Magnetic moments of YPbCo3O7 (Cm)

The starting structure is that of SrYAl3O7 (Cmm2), with Al replaced by Co, and Sr replaced by Pb.

VASP relaxed the atoms and the lattice in PBE+U, with PBE PAW potentials (O, Co, Y_sv, Pb_d), a 520 eV cutoff, Gaussian smearing of 0.05 eV, U = 3.32 eV on Co d and 3×3×4 k-points along the computed cell's own vectors. r2SCAN was run once at that geometry, with no U, from the same starting spins. The spins are collinear and spin–orbit coupling is left out, so no moment has an orbital part. An atom's moment is the part within a sphere round it, so the atoms' moments needn't add up to the cell's. In a test, such moments on V to Ni lay typically 0.2 to 0.4 μB from measured ordered moments. In a test, a search of spin orders like the one below ended with antiparallel spins for three in four known antiferromagnets, and with parallel ones for seven in eight ferromagnets.

Computing times, on virtual CPUs of a shared server
Method | k-points | Work | Runs | Total CPU time
PBE+U (VASP) | 3×3×4 | 1 cell of 24 atoms, relaxed | 31 | 49 h
r2SCAN (VASP) | 3×3×4 | 1 cell of 24 atoms, fixed geometry | 1 | 1.8 h
A total includes any relaxation, mostly from another method's geometry, and further runs for band edges, spin states, other properties or references, whose cells and meshes can differ.

A machine-learned potential finds that the relaxed structure, once disturbed, distorts and gains about 5 meV per atom or more. The PBE+U formation energy is against the pure elements, each relaxed by the same method but with no U on Co. It includes the fitted corrections of Wang et al. (2021) that the Materials Project uses: −0.687 eV for each O and −1.638 eV for each Co. In a test on known compounds, such values lay typically 0.05 eV per atom from measured enthalpies, and over 0.18 in one case of ten. It doesn't show whether the crystal is stable against other compounds.

The crystal is monoclinic, Cm (No. 8), with a = 11.135 Å, b = 11.386 Å, c = 5.308 Å, β = 90.4°. These and the sites are of the conventional cell, and the computed one has 24 atoms.

Element | Site | Position | Spin moment in PBE+U (μB) | Spin moment in r2SCAN (μB)
O | 2a | 0.0019, 0, 0.8331 | −0.04 | −0.04
O | 2a | 0.4951, 0, 0.2325 | 0.24 | 0.26
O | 4b | 0.1268, 0.3010, 0.2091 | −0.02 | −0.03
O | 4b | 0.2687, 0.3802, 0.7803 | −0.07 | −0.07
O | 4b | 0.3708, 0.2101, 0.2099 | 0.09 | 0.11
O | 4b | 0.2334, 0.1219, 0.7818 | −0.28 | −0.32
O | 4b | 0.0028, 0.3757, 0.6960 | 0.21 | 0.24
O | 2a | 0.8326, 0, 0.2921 | 0.28 | 0.32
O | 2a | 0.1712, 0, 0.2984 | −0.27 | −0.30
Co | 4b | 0.4885, 0.1392, 0.0328 | 2.92 | 2.84
Co | 2a | 0.8523, 0, 0.9627 | 2.84 | 2.75
Co | 2a | 0.1500, 0, 0.9674 | −2.93 | −2.86
Co | 4b | 0.2464, 0.2545, 0.9925 | −2.93 | −2.84
Y | 2a | 0.6598, 0, 0.5090 | 0.01 | 0.00
Y | 2a | 0.3417, 0, 0.5274 | −0.02 | −0.02
Pb | 4b | 0.0103, 0.1734, 0.4864 | 0.00 | 0.00

Property | Method and value
Net spin moment of the 24-atom cell | PBE+U gives 0.00 μB, r2SCAN gives 0.00 μB
Formation energy | PBE+U gives −1.827 eV/atom
Volume | PBE+U gives 14.02 Å³ per atom

In PBE+U the state given has antiparallel spins that cancel, and a gap at the computed k-points. Its spins started with sizes of 4 μB on Co. The crystal was first relaxed from a start with parallel spins, and two other patterns of signs were then tried at that geometry. The lower lay 148 meV per atom of Co below the first state, so it was relaxed in its turn and is the one given. The first had parallel spins, with a net moment of 24.00 μB for this cell. An order that wasn't tried may lie lower. The relaxation kept the symmetry of the atoms and their starting spins. Any distortions of under 0.02 Å were then averaged out. The crystal started in the space group Cmm2 and ended in Cm. That change may belong to this one state at 0 K, and need not be seen in a sample.